Relaxed structures: LiYGa4

Films of LiYGa4 with (11-20) faces were cut to different thicknesses. Each has the bulk's composition, and bare surfaces. The in-plane lattice was held at the bulk's, and all atoms relaxed.

The (11-20) surface of LiYGa4 (P-6m2), 4.4 Å film, relaxed in PBE (GPAW):
12
Lattice="6.9005 0 0 0 7.5605 0 0 0 15.1826" pbc="T T F"
Ga 2.098 1.319 6.372
Ga 4.803 1.319 6.372
Li 3.45 3.78 6.371
Ga 2.098 6.241 6.372
Ga 4.802 6.241 6.372
Y 0 3.78 7.09
Y 0 0 8.092
Li 3.45 0 8.811
Ga 2.098 2.461 8.811
Ga 4.802 2.461 8.811
Ga 2.098 5.099 8.811
Ga 4.803 5.099 8.811

The (11-20) surface of LiYGa4 (P-6m2), 6.5 Å film, relaxed in PBE (GPAW):
18
Lattice="6.9005 0 0 0 7.5605 0 0 0 17.3651" pbc="T T F"
Ga 1.454 6.235 6.31
Ga 5.447 6.235 6.31
Ga 2.11 1.238 6.362
Ga 4.791 1.238 6.362
Li 3.45 3.882 6.36
Y 0 3.644 6.74
Y 0 0.225 8.683
Ga 2.096 2.521 8.683
Ga 4.805 2.521 8.683
Ga 2.03 5.169 8.683
Ga 4.87 5.169 8.683
Li 3.45 7.491 8.683
Y 0 3.644 10.625
Ga 2.11 1.238 11.003
Ga 4.791 1.238 11.003
Li 3.45 3.882 11.005
Ga 1.454 6.235 11.056
Ga 5.447 6.235 11.056

The (11-20) surface of LiYGa4 (P-6m2), 8.7 Å film, relaxed in PBE (GPAW):
24
Lattice="6.9005 0 0 0 7.5605 0 0 0 19.5477" pbc="T T F"
Ga 1.475 6.259 6.182
Ga 5.426 6.259 6.182
Li 3.45 3.834 6.349
Ga 2.092 1.226 6.419
Ga 4.809 1.226 6.419
Y 0 3.704 6.713
Ga 2.036 5.123 8.525
Ga 4.864 5.123 8.525
Ga 1.98 2.493 8.693
Ga 4.921 2.493 8.693
Li 3.45 7.542 8.659
Y 0 0.081 8.784
Y 0 3.861 10.763
Li 3.45 3.762 10.888
Ga 1.98 6.274 10.854
Ga 4.921 6.274 10.854
Ga 2.036 1.343 11.023
Ga 4.864 1.343 11.023
Y 0 7.485 12.835
Ga 2.092 5.006 13.129
Ga 4.809 5.006 13.129
Li 3.45 0.054 13.199
Ga 1.475 2.478 13.366
Ga 5.426 2.478 13.366
